Relaxed structures: LaRuGeSi2

In LaRuGeSi2, one La atom in 9 was replaced by Sr or Lu. All runs used one cell of 45 atoms, in which the atoms and the lattice relaxed.

LaRuGeSi2 (I4mm), relaxed in r2SCAN:
{"group": "I4mm", "cell": {"a": 4.293, "c": 10.153}, "sites": [["Ge", "2a", 0, 0, 0.5769], ["La", "2a", 0, 0, 0.0006], ["Ru", "2a", 0, 0, 0.3368], ["Si", "4b", 0, 0.5, 0.2393]]}

LaRuGeSi2 (I4mm), relaxed in PBEsol:
{"group": "I4mm", "cell": {"a": 4.259, "c": 10.07}, "sites": [["Ge", "2a", 0, 0, 0.5776], ["La", "2a", 0, 0, 0.9998], ["Ru", "2a", 0, 0, 0.3377], ["Si", "4b", 0, 0.5, 0.2389]]}

LaRuGeSi2 (I4mm), relaxed in HSE12s:
{"group": "I4mm", "cell": {"a": 4.264, "c": 10.113}, "sites": [["Ge", "2a", 0, 0, 0.5756], ["La", "2a", 0, 0, 0.0006], ["Ru", "2a", 0, 0, 0.3363], ["Si", "4b", 0, 0.5, 0.2402]]}

LaRuGeSi2 (I4mm), relaxed in HSE06:
{"group": "I4mm", "cell": {"a": 4.27, "c": 10.128}, "sites": [["Ge", "2a", 0, 0, 0.5756], ["La", "2a", 0, 0, 0.0008], ["Ru", "2a", 0, 0, 0.3365], ["Si", "4b", 0, 0.5, 0.24]]}

Sr substituting for La in LaRuGeSi2 (I4mm), 1 in 9, relaxed in r2SCAN:
{"group": "I4mm", "cell": {"a": 12.878, "c": 10.16}, "sites": [["Ge", "2a", 0, 0, 0.425], ["Ge", "8c", 0.1659, 0.1659, 0.9224], ["Ge", "8d", 0, 0.3334, 0.423], ["La", "8c", 0.1668, 0.1668, 0.499], ["La", "8d", 0, 0.333, 0.9989], ["Ru", "2a", 0, 0, 0.6641], ["Ru", "8c", 0.1669, 0.1669, 0.1631], ["Ru", "8d", 0, 0.3339, 0.6625], ["Si", "4b", 0, 0.5, 0.2605], ["Si", "8d", 0, 0.1674, 0.7606], ["Si", "8d", 0, 0.17, 0.2614], ["Si", "16e", 0.1666, 0.333, 0.7601], ["Sr", "2a", 0, 0, 0.008]]}

Sr substituting for La in LaRuGeSi2 (I4mm), 1 in 9, relaxed in PBEsol:
{"group": "I4mm", "cell": {"a": 12.778, "c": 10.081}, "sites": [["Ge", "2a", 0, 0, 0.5764], ["Ge", "8c", 0.166, 0.166, 0.0781], ["Ge", "8d", 0, 0.3335, 0.5776], ["La", "8c", 0.1668, 0.1668, 0.5001], ["La", "8d", 0, 0.333, 0.0002], ["Ru", "2a", 0, 0, 0.3371], ["Ru", "8c", 0.1669, 0.1669, 0.8377], ["Ru", "8d", 0, 0.3339, 0.3383], ["Si", "4b", 0, 0.5, 0.2388], ["Si", "8d", 0, 0.1674, 0.2394], ["Si", "8d", 0, 0.1692, 0.7382], ["Si", "16e", 0.1666, 0.3331, 0.2393], ["Sr", "2a", 0, 0, 0.9925]]}

Sr substituting for La in LaRuGeSi2 (I4mm), 1 in 9, relaxed in HSE12s:
{"group": "I4mm", "cell": {"a": 12.79, "c": 10.122}, "sites": [["Ge", "2a", 0, 0, 0.426], ["Ge", "8c", 0.1657, 0.1657, 0.9238], ["Ge", "8d", 0, 0.3333, 0.4243], ["La", "8c", 0.1668, 0.1668, 0.4989], ["La", "8d", 0, 0.3331, 0.9989], ["Ru", "2a", 0, 0, 0.6644], ["Ru", "8c", 0.1669, 0.1669, 0.1637], ["Ru", "8d", 0, 0.3338, 0.663], ["Si", "4b", 0, 0.5, 0.2597], ["Si", "8d", 0, 0.1674, 0.7597], ["Si", "8d", 0, 0.1699, 0.2606], ["Si", "16e", 0.1666, 0.3331, 0.7593], ["Sr", "2a", 0, 0, 0.0076]]}

Sr substituting for La in LaRuGeSi2 (I4mm), 1 in 9, relaxed in HSE06:
{"group": "I4mm", "cell": {"a": 12.809, "c": 10.137}, "sites": [["Ge", "2a", 0, 0, 0.4262], ["Ge", "8c", 0.1658, 0.1658, 0.9239], ["Ge", "8d", 0, 0.3333, 0.4244], ["La", "8c", 0.1668, 0.1668, 0.4986], ["La", "8d", 0, 0.3331, 0.9987], ["Ru", "2a", 0, 0, 0.6643], ["Ru", "8c", 0.1669, 0.1669, 0.1635], ["Ru", "8d", 0, 0.3339, 0.6628], ["Si", "4b", 0, 0.5, 0.2599], ["Si", "8d", 0, 0.1675, 0.7598], ["Si", "8d", 0, 0.17, 0.2608], ["Si", "16e", 0.1666, 0.3329, 0.7595], ["Sr", "2a", 0, 0, 0.0076]]}

Lu substituting for La in LaRuGeSi2 (I4mm), 1 in 9, relaxed in r2SCAN:
{"group": "I4mm", "cell": {"a": 12.828, "c": 10.141}, "sites": [["Ge", "2a", 0, 0, 0.4256], ["Ge", "8c", 0.1634, 0.1634, 0.9235], ["Ge", "8d", 0, 0.3329, 0.4229], ["La", "8c", 0.1673, 0.1673, 0.4995], ["La", "8d", 0, 0.333, 0.9996], ["Lu", "2a", 0, 0, 0.9933], ["Ru", "2a", 0, 0, 0.6654], ["Ru", "8c", 0.1655, 0.1655, 0.162], ["Ru", "8d", 0, 0.3329, 0.6632], ["Si", "4b", 0, 0.5, 0.2607], ["Si", "8d", 0, 0.1618, 0.2599], ["Si", "8d", 0, 0.1662, 0.7629], ["Si", "16e", 0.1661, 0.3327, 0.2605]]}

Lu substituting for La in LaRuGeSi2 (I4mm), 1 in 9, relaxed in PBEsol:
{"group": "I4mm", "cell": {"a": 12.733, "c": 10.061}, "sites": [["Ge", "2a", 0, 0, 0.4255], ["Ge", "8c", 0.164, 0.164, 0.9225], ["Ge", "8d", 0, 0.3329, 0.4221], ["La", "8c", 0.1672, 0.1672, 0.5003], ["La", "8d", 0, 0.333, 0.0001], ["Lu", "2a", 0, 0, 0.9962], ["Ru", "2a", 0, 0, 0.665], ["Ru", "8c", 0.1655, 0.1655, 0.1613], ["Ru", "8d", 0, 0.3331, 0.6622], ["Si", "4b", 0, 0.5, 0.2611], ["Si", "8d", 0, 0.1632, 0.2609], ["Si", "8d", 0, 0.1666, 0.7628], ["Si", "16e", 0.1663, 0.3327, 0.2608]]}

Lu substituting for La in LaRuGeSi2 (I4mm), 1 in 9, relaxed in HSE12s:
{"group": "I4mm", "cell": {"a": 12.743, "c": 10.105}, "sites": [["Ge", "2a", 0, 0, 0.5731], ["Ge", "8c", 0.1638, 0.1638, 0.0754], ["Ge", "8d", 0, 0.333, 0.5759], ["La", "8c", 0.1673, 0.1673, 0.5007], ["La", "8d", 0, 0.3331, 0.0008], ["Lu", "2a", 0, 0, 0.0035], ["Ru", "2a", 0, 0, 0.334], ["Ru", "8c", 0.1655, 0.1655, 0.8374], ["Ru", "8d", 0, 0.3331, 0.3364], ["Si", "4b", 0, 0.5, 0.2402], ["Si", "8d", 0, 0.1634, 0.7404], ["Si", "8d", 0, 0.1665, 0.2384], ["Si", "16e", 0.1662, 0.3328, 0.7404]]}

Lu substituting for La in LaRuGeSi2 (I4mm), 1 in 9, relaxed in HSE06:
{"group": "I4mm", "cell": {"a": 12.763, "c": 10.119}, "sites": [["Ge", "2a", 0, 0, 0.427], ["Ge", "8c", 0.1638, 0.1638, 0.9245], ["Ge", "8d", 0, 0.333, 0.4241], ["La", "8c", 0.1673, 0.1673, 0.4992], ["La", "8d", 0, 0.3331, 0.9991], ["Lu", "2a", 0, 0, 0.9964], ["Ru", "2a", 0, 0, 0.6658], ["Ru", "8c", 0.1655, 0.1655, 0.1624], ["Ru", "8d", 0, 0.3331, 0.6634], ["Si", "4b", 0, 0.5, 0.2599], ["Si", "8d", 0, 0.1634, 0.2598], ["Si", "8d", 0, 0.1665, 0.7618], ["Si", "16e", 0.1662, 0.3328, 0.2597]]}
